Relaxed structures: CaZn5O6

One point defect at a time was put into CaZn5O6: O vacancy (site 2 of 6); Zn vacancy (site 3 of 5); Zn vacancy (site 4 of 5). The perfect cell has 36 atoms. Its lattice was held, and the atoms relaxed.

A neutral O vacancy (site 2 of 6) in CaZn5O6 (P3m1), 36-atom cell, relaxed in PBEsol:
{"group": "P31m", "cell": {"a": 5.721, "c": 15.967}, "sites": [["Ca", "3c", 0, 0.664, 0.5023], ["O", "1a", 0, 0, 0.1968], ["O", "1a", 0, 0, 0.5577], ["O", "2b", "1/3", "2/3", 0.1934], ["O", "2b", "1/3", "2/3", 0.5615], ["O", "2b", "1/3", "2/3", 0.875], ["O", "3c", 0, 0.6651, 0.3588], ["O", "3c", 0, 0.671, 0.7211], ["O", "3c", 0, 0.6751, 0.0321], ["Zn", "1a", 0, 0, 0.3201], ["Zn", "1a", 0, 0, 0.6799], ["Zn", "1a", 0, 0, 0.9789], ["Zn", "2b", "1/3", "2/3", 0.3174], ["Zn", "2b", "1/3", "2/3", 0.6847], ["Zn", "2b", "1/3", "2/3", 0.9993], ["Zn", "3c", 0, 0.6712, 0.1563], ["Zn", "3c", 0, 0.687, 0.8447]]}

A neutral Zn vacancy (site 3 of 5) in CaZn5O6 (P3m1), 36-atom cell, spin-polarized, relaxed in PBEsol:
{"group": "P31m", "cell": {"a": 5.721, "c": 15.967}, "sites": [["Ca", "3c", 0, 0.643, 0.495], ["O", "1a", 0, 0, 0.2056], ["O", "1a", 0, 0, 0.481], ["O", "1a", 0, 0, 0.8777], ["O", "2b", "1/3", "2/3", 0.191], ["O", "2b", "1/3", "2/3", 0.5614], ["O", "2b", "1/3", "2/3", 0.8837], ["O", "3c", 0, 0.6115, 0.7252], ["O", "3c", 0, 0.6485, 0.352], ["O", "3c", 0, 0.6708, 0.0395], ["Zn", "1a", 0, 0, 0.0013], ["Zn", "1a", 0, 0, 0.3397], ["Zn", "2b", "1/3", "2/3", 0.0067], ["Zn", "2b", "1/3", "2/3", 0.3142], ["Zn", "2b", "1/3", "2/3", 0.6809], ["Zn", "3c", 0, 0.6649, 0.8434], ["Zn", "3c", 0, 0.6766, 0.1641]]}

A neutral Zn vacancy (site 4 of 5) in CaZn5O6 (P3m1), 36-atom cell, spin-polarized, relaxed in PBEsol:
{"group": "P31m", "cell": {"a": 5.721, "c": 15.967}, "sites": [["Ca", "1a", 0, 0, 0.4959], ["Ca", "2b", "1/3", "2/3", 0.5039], ["O", "1a", 0, 0, 0.0183], ["O", "1a", 0, 0, 0.3541], ["O", "1a", 0, 0, 0.7205], ["O", "2b", "1/3", "2/3", 0.0344], ["O", "2b", "1/3", "2/3", 0.3627], ["O", "2b", "1/3", "2/3", 0.7154], ["O", "3c", 0, 0.326, 0.5586], ["O", "3c", 0, 0.3392, 0.8748], ["O", "3c", 0, 0.3871, 0.1999], ["Zn", "1a", 0, 0, 0.8453], ["Zn", "2b", "1/3", "2/3", 0.1583], ["Zn", "2b", "1/3", "2/3", 0.8389], ["Zn", "3c", 0, 0.3288, 0.68], ["Zn", "3c", 0, 0.3308, 0.0008], ["Zn", "3c", 0, 0.335, 0.3182]]}
